Crystal record: Ni2SeTe2 (P-1)

The starting structure is a calculated one from the Alexandria database (agm005872506).

We optimised the atoms and lattice with plane-wave r2SCAN in our DFT code, keeping the symmetry. We then ran the hybrid HSE06 (our DFT code) on the result. For comparison we relaxed it with PBEsol (our DFT code) and the machine-learned potential PET-OMat-S.

Computing times, on virtual CPUs of a shared Intel Xeon server
Method | k-points | One run
r2SCAN (our DFT code) | 6×6×7 | 2.8 min on 8 CPUs
r2SCAN (VASP) | 6×6×7 | not given
PBEsol (our DFT code) | 6×6×7 | 1.9 min on 8 CPUs
HSE06 (our DFT code) | 6×6×7 | 9.9 min on 12 CPUs
HSEsol (our DFT code) | 6×6×7 | 8.9 min on 12 CPUs
PET-OMat-S | n/a | under 1 s on 1 CPU
PBEsol+DMFT (w2dynamics) | 6×6×6 | not given
One run is the wall time to compute the 10-atom cell from scratch, at fixed geometry with those k-points, plus any analysis of its bands, orbitals and charges, which differs between methods. DMFT's k-points and times are for primitive cells, which can have fewer atoms, and one run covers its bands and all the iterations of its loop.

The properties listed below are for a state with no moment on Ni. HSE06 tends to make a metal's bands too wide and its moments too large, so a GGA is often nearer to measurement. The density of states is a broadened average over interpolated bands, and can be 20% or more from the value at the Fermi level itself.

data_Ni2SeTe2
_symmetry_space_group_name_H-M 'P-1'
_symmetry_Int_Tables_number 2
_cell_length_a 6.298
_cell_length_b 6.472
_cell_length_c 6.529
_cell_angle_alpha 118.9
_cell_angle_beta 111.77
_cell_angle_gamma 93.87
loop_
_atom_site_label
_atom_site_fract_x
_atom_site_fract_y
_atom_site_fract_z
Ni1 0.1763 0.4837 0.3352
Ni2 0.7827 0.0493 0.4441
Se1 0.8007 0.2597 0.2374
Te1 0.158 0.3242 0.8768
Te2 0.3931 0.177 0.3986

Property | r2SCAN | HSE06 | PBEsol | PET-OMat-S
Formation energy (eV/atom) | −0.149 | n/a | −0.188 | −0.155
Volume per atom (Å³) | 20.61 | n/a | 19.62 | 20.64
Bulk modulus (GPa) | n/a | n/a | n/a | 54
Density of states at E_F (states/eV per atom) | 0.60 | 0.42 | 0.61 | n/a

It has no band gap in r2SCAN, and the states at the Fermi level are mainly Ni d and Te p. It has none in HSE06 or HSEsol either. Dynamical mean-field theory (PBEsol+DMFT in w2dynamics; U = 8.5 eV and J = 0.93 eV on Ni d; a static U of 3 eV on Se p and 2 eV on Te p) describes the paramagnet at 600 K. Such results depend on U and J, and some true Mott insulators stay metals. The paramagnet is a Fermi liquid. It has a mass enhancement of 1.2 and no large unscreened d moment.

At 0 K, PET-OMat-S finds no imaginary vibration in a supercell of 80 atoms.